Relaxed structures: WSi2

One point defect at a time was put into WSi2: Si vacancy; W vacancy; H interstitial. The perfect cell has 27 atoms. Its lattice was held, and the atoms relaxed.

A neutral Si vacancy in WSi2 (I4/mmm), 27-atom cell, relaxed in PBEsol (VASP):
{"group": "I4mm", "cell": {"a": 9.612, "c": 7.82}, "sites": [["Si", "2a", 0, 0, 0.685], ["Si", "8c", 0.1598, 0.1598, 0.1635], ["Si", "8c", 0.1665, 0.1665, 0.5017], ["Si", "8d", 0, 0.3265, 0.9979], ["Si", "8d", 0, 0.3337, 0.6664], ["W", "2a", 0, 0, 0.3456], ["W", "8c", 0.1716, 0.1716, 0.8298], ["W", "8d", 0, 0.3348, 0.3334]]}

A neutral W vacancy in WSi2 (I4/mmm), 27-atom cell, relaxed in PBEsol (VASP):
{"group": "I4/mmm", "cell": {"a": 9.612, "c": 7.82}, "sites": [["Si", "4e", 0, 0, 0.3365], ["Si", "16m", 0.1646, 0.1646, 0.1612], ["Si", "16n", 0, 0.3321, 0.3329], ["W", "8h", 0.1655, 0.1655, 0.5], ["W", "8i", 0, 0.3343, 0]]}

A neutral H interstitial in WSi2 (I4/mmm), 27-atom cell, relaxed in PBEsol (VASP):
{"group": "Imm2", "cell": {"a": 9.612, "b": 9.612, "c": 7.82}, "sites": [["H", "2b", 0, 0.5, 0.2206], ["Si", "2a", 0, 0, 0.0038], ["Si", "2a", 0, 0, 0.6719], ["Si", "4c", 0.168, 0.5, 0.5054], ["Si", "4c", 0.1818, 0.5, 0.1671], ["Si", "4d", 0, 0.3319, 0.0021], ["Si", "4d", 0, 0.3339, 0.6732], ["Si", "8e", 0.1655, 0.1688, 0.5022], ["Si", "8e", 0.1667, 0.1663, 0.1722], ["W", "2a", 0, 0, 0.3378], ["W", "4c", 0.1671, 0.5, 0.8389], ["W", "4d", 0, 0.3328, 0.3383], ["W", "8e", 0.1666, 0.1667, 0.8379]]}
